Relaxed structures: MgCdPd3Si

In MgCdPd3Si, a fraction x of the Mg atoms was replaced by In. Every composition used one cell of 12 atoms with 2 of these sites, and the atoms and the lattice relaxed.

MgCdPd3Si (R3m), relaxed in optB88-vdW (VASP):
{"group": "R3m", "cell": {"a": 5.517, "c": 11.297}, "sites": [["Cd", "3a", 0, 0, 0.3784], ["Mg", "3a", 0, 0, 0.6278], ["Pd", "9b", 0.0003, 0.5001, 0.4984], ["Si", "3a", 0, 0, 0.9985]]}

MgCdPd3Si (R3m), relaxed in mBEEF (VASP):
{"group": "R3m", "cell": {"a": 5.44, "c": 11.143}, "sites": [["Cd", "3a", 0, 0, 0.3778], ["Mg", "3a", 0, 0, 0.6273], ["Pd", "9b", 0.0004, 0.5002, 0.4987], ["Si", "3a", 0, 0, 0.999]]}

MgCdPd3Si (R3m), relaxed in HSE03 (our DFT code):
{"group": "R3m", "cell": {"a": 5.489, "c": 11.205}, "sites": [["Cd", "3a", 0, 0, 0.3772], ["Mg", "3a", 0, 0, 0.6284], ["Pd", "9b", 0.0003, 0.5001, 0.4985], ["Si", "3a", 0, 0, 0.9989]]}

MgCd2InPd6Si2 (R3m), unstable to distortion according to a learned potential, relaxed in PBEsol (our DFT code):
{"group": "R3m", "cell": {"a": 5.455, "c": 22.474}, "sites": [["Cd", "3a", 0, 0, 0.1901], ["Cd", "3a", 0, 0, 0.6864], ["In", "3a", 0, 0, 0.8115], ["Mg", "3a", 0, 0, 0.3143], ["Pd", "9b", 0.0002, 0.5001, 0.7501], ["Pd", "9b", 0.167, 0.334, 0.5825], ["Si", "3a", 0, 0, 0.5], ["Si", "3a", 0, 0, 0.9997]]}

MgCd2InPd6Si2 (R3m), unstable to distortion according to a learned potential, relaxed in optB88-vdW (VASP):
{"group": "R3m", "cell": {"a": 5.556, "c": 22.674}, "sites": [["Cd", "3a", 0, 0, 0.1907], ["Cd", "3a", 0, 0, 0.6864], ["In", "3a", 0, 0, 0.8117], ["Mg", "3a", 0, 0, 0.315], ["Pd", "9b", 0.1668, 0.3335, 0.083], ["Pd", "9b", 0.1669, 0.3338, 0.5826], ["Si", "3a", 0, 0, 0.4998], ["Si", "3a", 0, 0, 0.9995]]}

MgCd2InPd6Si2 (R3m), unstable to distortion according to a learned potential, relaxed in mBEEF (VASP):
{"group": "R3m", "cell": {"a": 5.478, "c": 22.338}, "sites": [["Cd", "3a", 0, 0, 0.1902], ["Cd", "3a", 0, 0, 0.6864], ["In", "3a", 0, 0, 0.8121], ["Mg", "3a", 0, 0, 0.3146], ["Pd", "9b", 0.1667, 0.3335, 0.0832], ["Pd", "9b", 0.167, 0.3341, 0.5825], ["Si", "3a", 0, 0, 0.4999], ["Si", "3a", 0, 0, 0.9996]]}

MgCd2InPd6Si2 (R3m), unstable to distortion according to a learned potential, relaxed in HSE03 (our DFT code):
{"group": "R3m", "cell": {"a": 5.53, "c": 22.396}, "sites": [["Cd", "3a", 0, 0, 0.3139], ["Cd", "3a", 0, 0, 0.8099], ["In", "3a", 0, 0, 0.1879], ["Mg", "3a", 0, 0, 0.6845], ["Pd", "9b", 0.0008, 0.5004, 0.7511], ["Pd", "9b", 0.1667, 0.3334, 0.5833], ["Si", "3a", 0, 0, 0.0005], ["Si", "3a", 0, 0, 0.5001]]}

MgCd2InPd6Si2 (R3m), unstable to distortion according to a learned potential, relaxed in HSE06 (our DFT code):
{"group": "R3m", "cell": {"a": 5.527, "c": 22.362}, "sites": [["Cd", "3a", 0, 0, 0.3139], ["Cd", "3a", 0, 0, 0.8099], ["In", "3a", 0, 0, 0.1879], ["Mg", "3a", 0, 0, 0.6845], ["Pd", "9b", 0.0008, 0.5004, 0.7511], ["Pd", "9b", 0.1667, 0.3334, 0.5833], ["Si", "3a", 0, 0, 0.0005], ["Si", "3a", 0, 0, 0.5001]]}

CdInPd3Si (R3m), relaxed in r2SCAN (our DFT code):
{"group": "R3m", "cell": {"a": 5.546, "c": 11.243}, "sites": [["Cd", "3a", 0, 0, 0.3748], ["In", "3a", 0, 0, 0.626], ["Pd", "9b", 0.0004, 0.5002, 0.4996], ["Si", "3a", 0, 0, 0.0005]]}

CdInPd3Si (R3m), relaxed in PBEsol (our DFT code):
{"group": "R3m", "cell": {"a": 5.494, "c": 11.221}, "sites": [["Cd", "3a", 0, 0, 0.3752], ["In", "3a", 0, 0, 0.6255], ["Pd", "9b", 0.0002, 0.5001, 0.4996], ["Si", "3a", 0, 0, 0.0004]]}

CdInPd3Si (R3m), relaxed in HSE03 (our DFT code):
{"group": "R3m", "cell": {"a": 5.565, "c": 11.202}, "sites": [["Cd", "3a", 0, 0, 0.3746], ["In", "3a", 0, 0, 0.6266], ["Pd", "9b", 0.0006, 0.5003, 0.4994], ["Si", "3a", 0, 0, 0.0004]]}
